Relaxed structures: HfGeO4

In HfGeO4, every Ge atom was replaced by Si or Zr. Each began in the structure of HfGeO4, and the atoms and the lattice relaxed within its symmetry.

HfSiO4 (I41/a), relaxed in PBEsol:
{"group": "I4_1/a", "origin": 2, "cell": {"a": 4.72, "c": 10.413}, "sites": [["Hf", "4a", 0, 0.25, 0.125], ["O", "16f", 0.1594, 0.0108, 0.2966], ["Si", "4b", 0, 0.25, 0.625]]}

HfZrO4 (I41/a), relaxed in PBEsol:
{"group": "I4_1/a", "origin": 2, "cell": {"a": 5.057, "c": 10.343}, "sites": [["Hf", "4a", 0, 0.25, 0.125], ["O", "16f", 0.2488, 0.0005, 0.0246], ["Zr", "4b", 0, 0.25, 0.625]]}

HfSiO4 (I41/a), held on the lattice of HfGeO4, relaxed in PBEsol:
{"group": "I4_1/a", "origin": 2, "cell": {"a": 4.853, "c": 10.482}, "sites": [["Hf", "4a", 0, 0.25, 0.125], ["O", "16f", 0.1572, 0.0111, 0.2982], ["Si", "4b", 0, 0.25, 0.625]]}
